Relaxed structures: MgCePd

The amount of Sr in MgCePd was varied, by putting it in place of one Ce atom in cells of 27 and 18 atoms. In each cell the atoms and the lattice relaxed.

Sr substituting for Ce in MgCePd (P-62m), 11.1% Sr, spin-polarized, relaxed in PBEsol:
27
Lattice="-3.7877 -6.5012 4.0635 7.5241 0.0296 4.0635 -3.7356 6.4702 4.0621" pbc="T T T"
Pd -0.024 0.041 2.015
Pd -3.67 -2.152 3.989
Mg -0.904 -1.548 4.035
Mg 1.793 0.009 4.035
Pd 3.699 2.102 3.989
Mg -0.892 1.546 4.106
Pd -3.819 2.056 4.157
Pd 0.129 4.335 4.157
Ce 1.557 -2.696 6.045
Ce -2.201 -3.765 6.086
Pd 0.03 -0.051 6.103
Ce -3.119 -0.042 6.114
Ce 4.361 0.024 6.086
Ce 1.596 2.68 6.114
Ce -2.183 3.781 6.11
Mg 2.818 -4.88 8.121
Mg -0.889 -1.568 8.149
Mg -5.725 -0.002 8.13
Mg 1.803 -0.014 8.149
Mg -0.896 1.553 8.088
Pd -3.743 2.144 8.107
Pd 0.015 4.313 8.107
Mg 2.864 4.958 8.13
Ce -3.139 -0.008 10.148
Ce 1.576 2.715 10.148
Sr 1.559 -2.7 10.191
Pd -0.052 0.091 10.163
